Crystal record: Pd3AsSe (C2/m)

The starting structure is a calculated one from the Alexandria database (agm005777837).

Method
We optimised the atoms and lattice with plane-wave PBEsol, keeping the symmetry. We then ran the hybrid HSE06 on the result. For comparison we relaxed it with the machine-learned potential PET-OMAD-S and r2SCAN.

Computing times, on virtual CPUs of a shared AMD EPYC server
Method | k-points | One run
PBEsol | 9×5×9 | 1.9 min on 1 CPU
r2SCAN | 9×5×9 | 52 s on 2 CPUs
HSE06 | 9×5×9 | 97 s on 16 CPUs
HSE03 | 9×5×9 | 61 s on 16 CPUs
PET-OMAD-S | n/a | under 1 s on 1 CPU
One run is the wall time to compute the 10-atom cell from scratch, at fixed geometry with those k-points, plus any analysis of its bands, orbitals and charges, which differs between methods.

HSE06 tends to make a metal's bands too wide and its moments too large, so a GGA is often nearer to measurement. The density of states is a broadened average over interpolated bands, and can be 20% or more from the value at the Fermi level itself.

Structure
Monoclinic, C2/m (No. 12), with a = 15.476 Å, b = 3.515 Å, c = 6.452 Å, β = 97.4°
As 4i (0.1823, 0, 0.214)
Se 4i (0.4327, 0, 0.237)
Pd 4i (0.0436, 0, 0.337), 4i (0.7900, 0, 0.158), 4i (0.3259, 0, 0.502)

Properties
Property | PBEsol | HSE06 | PET-OMAD-S | r2SCAN
Formation energy (eV/atom) | −0.268 | n/a | −0.271 | −0.282
Volume per atom (Å³) | 17.40 | n/a | 17.52 | 17.91
Bulk modulus (GPa) | 97 | n/a | 100 | 94
Density of states at E_F (states/eV per atom) | 0.56 | 0.43 | n/a | 0.56
Shear modulus (GPa) | 23 | n/a | 27 | 23
Debye temperature from elasticity (K) | 207 | n/a | 225 | 207
Highest phonon at Γ (cm⁻¹) | 273 | n/a | 271 | 263

It has no band gap in PBEsol. It has none in HSE06 or HSE03 either.

Stability
At 0 K, PBEsol finds no imaginary vibration at the zone centre.